Relaxed structures: Nb3Sn

Biaxial strain was applied to Nb3Sn in the (001) plane. Positive strain is tensile. The atoms and the rest of the lattice relaxed, so that the only stress is the imposed one.

Nb3Sn (Pm-3n), +1% biaxial strain in the (001) plane, relaxed in r2SCAN (VASP):
{"group": "P4_2/mmc", "cell": {"a": 5.356, "c": 5.235}, "sites": [["Nb", "2e", 0, 0, 0.25], ["Nb", "4k", 0.2571, 0.5, 0.5], ["Sn", "2c", 0, 0.5, 0]]}

Nb3Sn (Pm-3n), +1% biaxial strain in the (001) plane, relaxed in PBEsol (VASP):
{"group": "P4_2/mmc", "cell": {"a": 5.308, "c": 5.196}, "sites": [["Nb", "2e", 0, 0, 0.25], ["Nb", "4k", 0.2566, 0.5, 0.5], ["Sn", "2c", 0, 0.5, 0]]}

Nb3Sn (Pm-3n), +2% biaxial strain in the (001) plane, relaxed in r2SCAN (VASP):
{"group": "P4_2/mmc", "cell": {"a": 5.409, "c": 5.202}, "sites": [["Nb", "2e", 0, 0, 0.25], ["Nb", "4k", 0.2586, 0.5, 0.5], ["Sn", "2c", 0, 0.5, 0]]}

Nb3Sn (Pm-3n), +2% biaxial strain in the (001) plane, relaxed in PBEsol (VASP):
{"group": "P4_2/mmc", "cell": {"a": 5.361, "c": 5.163}, "sites": [["Nb", "2e", 0, 0, 0.25], ["Nb", "4k", 0.2582, 0.5, 0.5], ["Sn", "2c", 0, 0.5, 0]]}

Nb3Sn (Pm-3n), +3% biaxial strain in the (001) plane, relaxed in r2SCAN (VASP):
{"group": "P4_2/mmc", "cell": {"a": 5.462, "c": 5.173}, "sites": [["Nb", "2e", 0, 0, 0.25], ["Nb", "4k", 0.2598, 0.5, 0.5], ["Sn", "2c", 0, 0.5, 0]]}

Nb3Sn (Pm-3n), +3% biaxial strain in the (001) plane, relaxed in PBEsol (VASP):
{"group": "P4_2/mmc", "cell": {"a": 5.413, "c": 5.133}, "sites": [["Nb", "2e", 0, 0, 0.25], ["Nb", "4k", 0.2594, 0.5, 0.5], ["Sn", "2c", 0, 0.5, 0]]}

Nb3Sn (Pm-3n), +3% biaxial strain in the (001) plane, other dimensions held, relaxed in r2SCAN (VASP):
{"group": "P4_2/mmc", "cell": {"a": 5.462, "c": 5.303}, "sites": [["Nb", "2e", 0, 0, 0.25], ["Nb", "4k", 0.2583, 0.5, 0.5], ["Sn", "2c", 0, 0.5, 0]]}

Nb3Sn (Pm-3n), +3% biaxial strain in the (001) plane, other dimensions held, relaxed in PBEsol (VASP):
{"group": "P4_2/mmc", "cell": {"a": 5.413, "c": 5.256}, "sites": [["Nb", "2e", 0, 0, 0.25], ["Nb", "4k", 0.2582, 0.5, 0.5], ["Sn", "2c", 0, 0.5, 0]]}
